Relaxed structures: CaLiAs

Films of CaLiAs with (10-10) faces were cut to different thicknesses. Each has the bulk's composition, and bare surfaces. The in-plane lattice was held at the bulk's, and all atoms relaxed.

The (10-10) surface of CaLiAs (P-62m), 6.2 Å film, relaxed in PBE:
9
Lattice="4.2636 0 0 0 7.1667 0 0 0 18.2278" pbc="T T F"
Ca 2.132 1.779 6.578
As 0 0.073 7.078
Li 0 4.656 7.73
Li 0 1.89 9.114
As 2.132 3.561 9.114
Ca 2.132 6.614 9.114
Li 0 4.656 10.498
As 0 0.073 11.15
Ca 2.132 1.779 11.65

The (10-10) surface of CaLiAs (P-62m), 12.4 Å film, relaxed in PBE:
18
Lattice="4.2636 0 0 0 7.1667 0 0 0 24.435" pbc="T T F"
Ca 2.132 1.774 6.576
As 0 0.075 7.124
Li 0 4.654 7.735
As 2.132 3.568 9.007
Li 0 1.898 9.093
Ca 2.132 6.599 9.112
Li 0 4.433 10.584
As 0 7.16 11.222
Ca 2.132 2.089 11.686
Ca 2.132 5.672 12.749
As 0 3.577 13.213
Li 0 0.85 13.851
Ca 2.132 3.016 15.323
Li 0 5.481 15.342
As 2.132 7.151 15.428
Li 0 1.071 16.7
As 0 3.658 17.311
Ca 2.132 5.357 17.859

The (10-10) surface of CaLiAs (P-62m), 18.6 Å film, relaxed in PBE:
27
Lattice="4.2636 0 0 0 7.1667 0 0 0 30.6422" pbc="T T F"
Ca 2.132 1.784 6.578
As 0 0.08 7.116
Li 0 4.655 7.747
As 2.132 3.568 9.029
Li 0 1.892 9.102
Ca 2.132 6.603 9.104
Li 0 4.427 10.589
As 0 7.16 11.205
Ca 2.132 2.067 11.713
Ca 2.132 5.669 12.721
As 0 3.579 13.244
Li 0 0.848 13.853
As 2.132 0.005 15.321
Ca 2.132 3.014 15.321
Li 0 5.48 15.321
Li 0 0.848 16.79
As 0 3.579 17.398
Ca 2.132 5.669 17.921
Ca 2.132 2.067 18.93
As 0 7.16 19.437
Li 0 4.427 20.053
Li 0 1.892 21.54
Ca 2.132 6.603 21.538
As 2.132 3.568 21.613
Li 0 4.655 22.895
As 0 0.08 23.526
Ca 2.132 1.784 24.064
